Relaxed structures: AgIn

The outermost plane of In on both faces of a (100) film of AgIn was replaced by Al, Ga or Sn. The film has 6 atoms in its cell. They relaxed, at the in-plane lattice that an earlier step gave it.

A (100) film of AgIn, about 7 Å thick (on the ordered crystal's own axes), relaxed in PBE (VASP):
6
Lattice="4.9638 0 0 0 3.5876 0 0 0 17.8834" pbc="T T F"
In 3.589 0 6.272
Ag 1.146 1.794 6.676
Ag 1.83 0 8.942
In 4.312 1.794 8.942
Ag 2.514 1.794 11.207
In 0.071 0 11.611

A (100) film of AgIn, about 7 Å thick (on the ordered crystal's own axes), with Al for the outermost In, relaxed in PBE (VASP):
6
Lattice="4.9638 0 0 0 3.5876 0 0 0 18.3388" pbc="T T F"
Al 3.482 0 6.868
Ag 1.062 1.794 6.852
Ag 1.83 0 9.169
In 4.312 1.794 9.169
Al 0.179 0 11.471
Ag 2.598 1.794 11.487

A (100) film of AgIn, about 7 Å thick (on the ordered crystal's own axes), with Ga for the outermost In, relaxed in PBE (VASP):
6
Lattice="4.9638 0 0 0 3.5876 0 0 0 18.3388" pbc="T T F"
Ga 3.619 0 6.763
Ag 1.166 1.794 6.926
Ag 1.83 0 9.169
In 4.312 1.794 9.169
Ag 2.494 1.794 11.413
Ga 0.042 0 11.576

A (100) film of AgIn, about 7 Å thick (on the ordered crystal's own axes), with Sn for the outermost In, relaxed in PBE (VASP):
6
Lattice="4.9638 0 0 0 3.5876 0 0 0 18.3388" pbc="T T F"
Sn 3.394 0 6.571
Ag 1.001 1.794 6.814
Ag 1.83 0 9.169
In 4.312 1.794 9.169
Ag 2.66 1.794 11.525
Sn 0.267 0 11.768
